Tetragonal Hf2ZrTiS8 from first principles

This crystal was derived from Hf2ZrTiO8 (P222; itself made from ZrO2 by substitution) by replacing O by S.

We optimised the atoms and lattice with plane-wave LDA in VASP, keeping the symmetry. We then ran the hybrid HSE03 (VASP) on the result. For comparison we relaxed it with the machine-learned potential MACE-MPA-0.

Computing times, on virtual CPUs of a shared server
Method | k-points | One run
LDA (VASP) | 5×5×5 | not given
TASK (GPAW) | 5×5×5 | 4.6 min on 6 CPUs
HSE03 (VASP) | 3×3×3 | not given
MACE-MPA-0 | n/a | under 1 s on 1 CPU
One run is the wall time to compute the 12-atom cell from scratch, at fixed geometry with those k-points, plus any analysis of its bands, orbitals and charges, which differs between methods.

A machine-learned potential finds that this structure, once disturbed, distorts and gains at least 160 meV per atom. The formation energy's elemental references include the S8 molecule.

The crystal is tetragonal (P-42m). Its primitive cell in JSON:
{"lattice_angstrom": [[0.0, 0.0, -6.1409], [0.0, 6.0808, 0.0], [6.0808, 0.0, 0.0]], "species": ["S", "S", "S", "S", "S", "S", "S", "S", "Ti", "Zr", "Hf", "Hf"], "fractional": [[0.7147, 0.221, 0.279], [0.7984, 0.2913, 0.7913], [0.2853, 0.221, 0.721], [0.2016, 0.2913, 0.2087], [0.2853, 0.779, 0.279], [0.2016, 0.7087, 0.7913], [0.7147, 0.779, 0.721], [0.7984, 0.7087, 0.2087], [0.5, 0.0, 0.5], [0.5, 0.5, 0.0], [0.0, 0.0, 0.0], [0.0, 0.5, 0.5]]}

Property | LDA | HSE03 | MACE-MPA-0
Band gap (eV) | 0.52 | 1.33 | n/a
Formation energy (eV/atom) | −1.430 | n/a | −1.238
Volume per atom (Å³) | 18.92 | n/a | 20.19
Highest TO phonon at Γ (cm⁻¹) | 391 | n/a | 331

In LDA the gap is nearly direct; the valence edge is mainly S p; the conduction edge is mainly Zr d and Hf d.

At 0 K, LDA finds it unstable, with imaginary vibration at the zone centre (down to 34i cm⁻¹).